Relaxed structures: Ba2NiN2

Films of Ba2NiN2 with (001) faces were cut to different thicknesses. Each has the bulk's composition, and bare surfaces. Indices refer to the conventional cell of the ordered crystal (I4/mmm). The in-plane lattice was held at the bulk's, and all atoms relaxed.

Ba2NiN2 (I4/mmm), spin-polarized, relaxed in HSE06:
{"group": "I4/mmm", "cell": {"a": 4.097, "c": 12.807}, "sites": [["Ba", "4e", 0, 0, 0.3523], ["N", "4e", 0, 0, 0.1361], ["Ni", "2a", 0, 0, 0]]}

Ba2NiN2 (I4/mmm), spin-polarized, relaxed in PBEsol:
{"group": "I4/mmm", "cell": {"a": 4.047, "c": 12.6}, "sites": [["Ba", "4e", 0, 0, 0.3554], ["N", "4e", 0, 0, 0.1377], ["Ni", "2a", 0, 0, 0]]}

Ba2NiN2 (I4/mmm), spin-polarized, relaxed in r2SCAN+rVV10:
{"group": "I4/mmm", "cell": {"a": 4.079, "c": 12.701}, "sites": [["Ba", "4e", 0, 0, 0.3548], ["N", "4e", 0, 0, 0.1368], ["Ni", "2a", 0, 0, 0]]}

The (001) surface of Ba2NiN2 (I4/mmm), 12.6 Å film, spin-polarized, relaxed in HSE06:
10
Lattice="4.0982 0 0 0 4.0982 0 0 0 22.945" pbc="T T F"
Ba 0 0 6.312
N 2.049 2.049 6.537
Ni 2.049 2.049 8.275
N 2.049 2.049 10.021
Ba 0 0 10.165
Ba 2.049 2.049 12.78
N 0 0 12.924
Ni 0 0 14.67
N 0 0 16.408
Ba 2.049 2.049 16.633

The (001) surface of Ba2NiN2 (I4/mmm), 12.6 Å film, spin-polarized, relaxed in PBEsol:
10
Lattice="4.0474 0 0 0 4.0474 0 0 0 22.945" pbc="T T F"
Ba 0 0 6.418
N 2.024 2.024 6.604
Ni 2.024 2.024 8.332
Ba 0 0 10.145
N 2.024 2.024 10.071
Ba 2.024 2.024 12.8
N 0 0 12.874
Ni 0 0 14.614
N 0 0 16.341
Ba 2.024 2.024 16.527

The (001) surface of Ba2NiN2 (I4/mmm), 12.6 Å film, spin-polarized, relaxed in r2SCAN:
10
Lattice="4.1028 0 0 0 4.1028 0 0 0 22.945" pbc="T T F"
Ba 0 0 6.356
N 2.051 2.051 6.558
Ni 2.051 2.051 8.29
N 2.051 2.051 10.034
Ba 0 0 10.141
Ba 2.051 2.051 12.804
N 0 0 12.911
Ni 0 0 14.655
N 0 0 16.387
Ba 2.051 2.051 16.589

The (001) surface of Ba2NiN2 (I4/mmm), 12.6 Å film, spin-polarized, relaxed in r2SCAN+rVV10:
10
Lattice="4.0797 0 0 0 4.0797 0 0 0 22.945" pbc="T T F"
Ba 0 0 6.373
N 2.04 2.04 6.571
Ni 2.04 2.04 8.302
N 2.04 2.04 10.043
Ba 0 0 10.142
Ba 2.04 2.04 12.803
N 0 0 12.902
Ni 0 0 14.643
N 0 0 16.374
Ba 2.04 2.04 16.572

The (001) surface of Ba2NiN2 (I4/mmm), 18.9 Å film, spin-polarized, relaxed in HSE06:
15
Lattice="4.0982 0 0 0 4.0982 0 0 0 29.2451" pbc="T T F"
Ba 0 0 6.261
N 2.049 2.049 6.487
Ni 2.049 2.049 8.225
N 2.049 2.049 9.971
Ba 0 0 10.115
Ba 2.049 2.049 12.732
N 0 0 12.879
Ni 0 0 14.623
N 0 0 16.366
Ba 2.049 2.049 16.513
Ba 0 0 19.13
N 2.049 2.049 19.274
Ni 2.049 2.049 21.02
N 2.049 2.049 22.758
Ba 0 0 22.984

The (001) surface of Ba2NiN2 (I4/mmm), 18.9 Å film, spin-polarized, relaxed in PBEsol:
15
Lattice="4.0474 0 0 0 4.0474 0 0 0 29.2451" pbc="T T F"
Ba 0 0 6.416
N 2.024 2.024 6.605
Ni 2.024 2.024 8.333
Ba 0 0 10.144
N 2.024 2.024 10.073
Ba 2.024 2.024 12.801
N 0 0 12.888
Ni 0 0 14.623
N 0 0 16.357
Ba 2.024 2.024 16.444
Ba 0 0 19.101
N 2.024 2.024 19.172
Ni 2.024 2.024 20.912
N 2.024 2.024 22.64
Ba 0 0 22.829

The (001) surface of Ba2NiN2 (I4/mmm), 18.9 Å film, spin-polarized, relaxed in r2SCAN:
15
Lattice="4.1028 0 0 0 4.1028 0 0 0 29.2451" pbc="T T F"
Ba 0 0 6.319
N 2.051 2.051 6.519
Ni 2.051 2.051 8.252
N 2.051 2.051 9.995
Ba 0 0 10.104
Ba 2.051 2.051 12.769
N 0 0 12.882
Ni 0 0 14.623
N 0 0 16.363
Ba 2.051 2.051 16.476
Ba 0 0 19.141
N 2.051 2.051 19.25
Ni 2.051 2.051 20.993
N 2.051 2.051 22.726
Ba 0 0 22.926

The (001) surface of Ba2NiN2 (I4/mmm), 18.9 Å film, spin-polarized, relaxed in r2SCAN+rVV10:
15
Lattice="4.0797 0 0 0 4.0797 0 0 0 29.2451" pbc="T T F"
Ba 0 0 6.348
N 2.04 2.04 6.546
Ni 2.04 2.04 8.277
N 2.04 2.04 10.018
Ba 0 0 10.119
Ba 2.04 2.04 12.78
N 0 0 12.885
Ni 0 0 14.623
N 0 0 16.36
Ba 2.04 2.04 16.466
Ba 0 0 19.126
N 2.04 2.04 19.227
Ni 2.04 2.04 20.968
N 2.04 2.04 22.699
Ba 0 0 22.897
